Relaxed structures: Ru2AlSi

In Ru2AlSi, every Ru atom was replaced by Ni, Cu or Ir. Each began in the structure of Ru2AlSi, and the atoms and the lattice relaxed within its symmetry.

Ru2AlSi (Fm-3m), relaxed in LDA (VASP):
{"group": "Fm-3m", "cell": {"a": 5.838}, "sites": [["Al", "4a", 0, 0, 0], ["Ru", "8c", 0.25, 0.25, 0.25], ["Si", "4b", 0, 0, 0.5]]}

Ru2AlSi (Fm-3m), relaxed in TM (VASP):
{"group": "Fm-3m", "cell": {"a": 5.867}, "sites": [["Al", "4a", 0, 0, 0], ["Ru", "8c", 0.25, 0.25, 0.25], ["Si", "4b", 0, 0, 0.5]]}

Ru2AlSi (Fm-3m), relaxed in r2SCAN+rVV10 (our DFT code):
{"group": "Fm-3m", "cell": {"a": 5.858}, "sites": [["Al", "4a", 0, 0, 0], ["Ru", "8c", 0.25, 0.25, 0.25], ["Si", "4b", 0, 0, 0.5]]}

Ru2AlSi (Fm-3m), relaxed in rev-vdW-DF2 (CP2K):
{"group": "Fm-3m", "cell": {"a": 5.906}, "sites": [["Al", "4a", 0, 0, 0], ["Ru", "8c", 0.25, 0.25, 0.25], ["Si", "4b", 0, 0, 0.5]]}

Ni2AlSi (Fm-3m), relaxed in PBEsol (our DFT code):
{"group": "Fm-3m", "cell": {"a": 5.633}, "sites": [["Al", "4a", 0, 0, 0], ["Ni", "8c", 0.25, 0.25, 0.25], ["Si", "4b", 0, 0, 0.5]]}

Ni2AlSi (Fm-3m), relaxed in TM (VASP):
{"group": "Fm-3m", "cell": {"a": 5.624}, "sites": [["Al", "4a", 0, 0, 0], ["Ni", "8c", 0.25, 0.25, 0.25], ["Si", "4b", 0, 0, 0.5]]}

Ni2AlSi (Fm-3m), relaxed in r2SCAN+rVV10 (our DFT code):
{"group": "Fm-3m", "cell": {"a": 5.62}, "sites": [["Al", "4a", 0, 0, 0], ["Ni", "8c", 0.25, 0.25, 0.25], ["Si", "4b", 0, 0, 0.5]]}

Ni2AlSi (Fm-3m), relaxed in HSE06 (our DFT code):
{"group": "Fm-3m", "cell": {"a": 5.632}, "sites": [["Al", "4a", 0, 0, 0], ["Ni", "8c", 0.25, 0.25, 0.25], ["Si", "4b", 0, 0, 0.5]]}

Cu2AlSi (Fm-3m), unstable to distortion according to a learned potential, relaxed in r2SCAN (our DFT code):
{"group": "Fm-3m", "cell": {"a": 5.922}, "sites": [["Al", "4a", 0, 0, 0], ["Cu", "8c", 0.25, 0.25, 0.25], ["Si", "4b", 0, 0, 0.5]]}

Cu2AlSi (Fm-3m), unstable to distortion according to a learned potential, relaxed in PBEsol (our DFT code):
{"group": "Fm-3m", "cell": {"a": 5.924}, "sites": [["Al", "4a", 0, 0, 0], ["Cu", "8c", 0.25, 0.25, 0.25], ["Si", "4b", 0, 0, 0.5]]}

Cu2AlSi (Fm-3m), unstable to distortion according to a learned potential, relaxed in TM (VASP):
{"group": "Fm-3m", "cell": {"a": 5.896}, "sites": [["Al", "4a", 0, 0, 0], ["Cu", "8c", 0.25, 0.25, 0.25], ["Si", "4b", 0, 0, 0.5]]}

Cu2AlSi (Fm-3m), unstable to distortion according to a learned potential, relaxed in r2SCAN+rVV10 (our DFT code):
{"group": "Fm-3m", "cell": {"a": 5.904}, "sites": [["Al", "4a", 0, 0, 0], ["Cu", "8c", 0.25, 0.25, 0.25], ["Si", "4b", 0, 0, 0.5]]}

Cu2AlSi (Fm-3m), unstable to distortion according to a learned potential, relaxed in HSE06 (our DFT code):
{"group": "Fm-3m", "cell": {"a": 6.003}, "sites": [["Al", "4a", 0, 0, 0], ["Cu", "8c", 0.25, 0.25, 0.25], ["Si", "4b", 0, 0, 0.5]]}

Ir2AlSi (Fm-3m), unstable to distortion according to a learned potential, relaxed in r2SCAN (our DFT code):
{"group": "Fm-3m", "cell": {"a": 5.97}, "sites": [["Al", "4a", 0, 0, 0], ["Ir", "8c", 0.25, 0.25, 0.25], ["Si", "4b", 0, 0, 0.5]]}

Ir2AlSi (Fm-3m), unstable to distortion according to a learned potential, relaxed in PBEsol (our DFT code):
{"group": "Fm-3m", "cell": {"a": 5.966}, "sites": [["Al", "4a", 0, 0, 0], ["Ir", "8c", 0.25, 0.25, 0.25], ["Si", "4b", 0, 0, 0.5]]}

Ir2AlSi (Fm-3m), unstable to distortion according to a learned potential, relaxed in LDA (VASP):
{"group": "Fm-3m", "cell": {"a": 5.95}, "sites": [["Al", "4a", 0, 0, 0], ["Ir", "8c", 0.25, 0.25, 0.25], ["Si", "4b", 0, 0, 0.5]]}

Ir2AlSi (Fm-3m), unstable to distortion according to a learned potential, relaxed in TM (VASP):
{"group": "Fm-3m", "cell": {"a": 5.957}, "sites": [["Al", "4a", 0, 0, 0], ["Ir", "8c", 0.25, 0.25, 0.25], ["Si", "4b", 0, 0, 0.5]]}

Ir2AlSi (Fm-3m), unstable to distortion according to a learned potential, relaxed in r2SCAN+rVV10 (our DFT code):
{"group": "Fm-3m", "cell": {"a": 5.957}, "sites": [["Al", "4a", 0, 0, 0], ["Ir", "8c", 0.25, 0.25, 0.25], ["Si", "4b", 0, 0, 0.5]]}

Ir2AlSi (Fm-3m), unstable to distortion according to a learned potential, relaxed in HSE06 (our DFT code):
{"group": "Fm-3m", "cell": {"a": 5.96}, "sites": [["Al", "4a", 0, 0, 0], ["Ir", "8c", 0.25, 0.25, 0.25], ["Si", "4b", 0, 0, 0.5]]}

Ir2AlSi (Fm-3m), unstable to distortion according to a learned potential, relaxed in rev-vdW-DF2 (CP2K):
{"group": "Fm-3m", "cell": {"a": 6.014}, "sites": [["Al", "4a", 0, 0, 0], ["Ir", "8c", 0.25, 0.25, 0.25], ["Si", "4b", 0, 0, 0.5]]}

Ni2AlSi (Fm-3m), held on the lattice of Ru2AlSi, spin-polarized, relaxed in r2SCAN (our DFT code):
{"group": "Fm-3m", "cell": {"a": 5.869}, "sites": [["Al", "4a", 0, 0, 0], ["Ni", "8c", 0.25, 0.25, 0.25], ["Si", "4b", 0, 0, 0.5]]}

Ni2AlSi (Fm-3m), held on the lattice of Ru2AlSi, spin-polarized, relaxed in PBEsol (our DFT code):
{"group": "Fm-3m", "cell": {"a": 5.86}, "sites": [["Al", "4a", 0, 0, 0], ["Ni", "8c", 0.25, 0.25, 0.25], ["Si", "4b", 0, 0, 0.5]]}

Ni2AlSi (Fm-3m), held on the lattice of Ru2AlSi, spin-polarized, relaxed in TM (VASP):
{"group": "Fm-3m", "cell": {"a": 5.867}, "sites": [["Al", "4a", 0, 0, 0], ["Ni", "8c", 0.25, 0.25, 0.25], ["Si", "4b", 0, 0, 0.5]]}

Ni2AlSi (Fm-3m), held on the lattice of Ru2AlSi, spin-polarized, relaxed in r2SCAN+rVV10 (our DFT code):
{"group": "Fm-3m", "cell": {"a": 5.858}, "sites": [["Al", "4a", 0, 0, 0], ["Ni", "8c", 0.25, 0.25, 0.25], ["Si", "4b", 0, 0, 0.5]]}
